Monoclinic Ag2Ga3Sn from first principles

This crystal was built from Ag2In3Sn (C2/m; itself made from In by substitution) by replacing In by Ga.

We optimised the atoms and lattice with plane-wave r2SCAN in VASP, keeping the symmetry. For comparison we relaxed it with PBEsol (VASP).

Computing times, on virtual CPUs of a shared Intel Xeon server
Method | k-points | One run
r2SCAN (VASP) | 9×9×6 | 4.9 min on 2 CPUs
PBEsol (VASP) | 9×9×6 | 3.8 min on 1 CPU
One run is the wall time to compute the 6-atom cell from scratch, at fixed geometry with those k-points, plus any analysis of its bands, orbitals and charges, which differs between methods.

The density of states is a broadened average over interpolated bands, and can be 20% or more from the value at the Fermi level itself.

The crystal is monoclinic (C2/m). Its primitive cell in JSON:
{"lattice_angstrom": [[4.9049, -2.1141, 0.113], [4.9049, 2.1141, 0.113], [-1.8182, 0.0, 5.4846]], "species": ["Ag", "Ag", "Ga", "Ga", "Ga", "Sn"], "fractional": [[0.3132, 0.3132, 0.6691], [0.6868, 0.6868, 0.3309], [0.0, 0.0, 0.5], [0.3412, 0.3412, 0.1904], [0.6588, 0.6588, 0.8096], [0.0, 0.0, 0.0]]}

Formation energy (eV/atom): r2SCAN gives 0.151, PBEsol gives 0.045
Volume per atom (Å³): r2SCAN gives 19.10, PBEsol gives 18.59
Density of states at E_F (states/eV per atom): r2SCAN gives 0.34, PBEsol gives 0.37

It has no band gap in r2SCAN. Local-orbital optB88-vdW in the program SIESTA disagrees on the volume per atom, giving 20.50 Å³. The machine-learned potential PET-OMAD-S has no result, as it relaxes the parent to another structure.

In r2SCAN it is unstable against its elements.